Sr2AuN (R3m)

The starting structure is a calculated one from the Alexandria database (agm005119308).

How was it computed?
We optimised the atoms and lattice with plane-wave r2SCAN in VASP, keeping the symmetry. For comparison we relaxed it with the hybrid HSE06 (VASP), PBEsol (Quantum ESPRESSO) and the machine-learned potential PET-OMat-S.

Computing times, on virtual CPUs of a shared AMD EPYC server
Method | k-points | One run
r2SCAN (VASP) | 9×9×9 | not given
r2SCAN (GPAW) | 9×9×9 | 19 min on 8 CPUs
PBEsol (Quantum ESPRESSO) | 9×9×9 | not given
HSE06 (VASP) | 3×3×3 | not given
PET-OMat-S | n/a | under 1 s on 1 CPU
One run is the wall time to compute the 4-atom cell from scratch, at fixed geometry with those k-points, plus any analysis of its bands, orbitals and charges, which differs between methods. Semilocal runs correct the energies, forces and stresses of HSE06 (VASP) for a coarse k-mesh, and a single run's time leaves them out.

The HSE06 k-mesh is coarse, which can put its gap about 0.1 eV off.

Where are the atoms?
{"space_group": "R3m (No. 160, hexagonal axes)", "abc_angstrom": [3.871, 3.871, 22.432], "angles": [90, 90, 120], "sites": [["N", "3a", 0, 0, 0.3942], ["Sr", "3a", 0, 0, 0.9995], ["Sr", "3a", 0, 0, 0.7877], ["Au", "3a", 0, 0, 0.5606]]}

What is known of its stability?
At 0 K, PET-OMat-S finds no imaginary vibration in a supercell of 16 atoms.

What does the calculation predict?
Band gap (eV): r2SCAN gives 0.81, HSE06 gives 1.21, PBEsol gives 0.58
Formation energy (eV/atom): r2SCAN gives −0.762, HSE06 gives −0.586, PBEsol gives −0.635, PET-OMat-S gives −0.655
Volume per atom (Å³): r2SCAN gives 24.25, HSE06 gives 24.52, PBEsol gives 23.24, PET-OMat-S gives 24.82
Bulk modulus (GPa): PET-OMat-S gives 42
Harmonic-mean electron mass (m_e): r2SCAN gives 0.252
Harmonic-mean hole mass (m_e): r2SCAN gives 2.96

In r2SCAN the gap is indirect; the valence edge is mainly N p; the conduction edge is mainly Au p.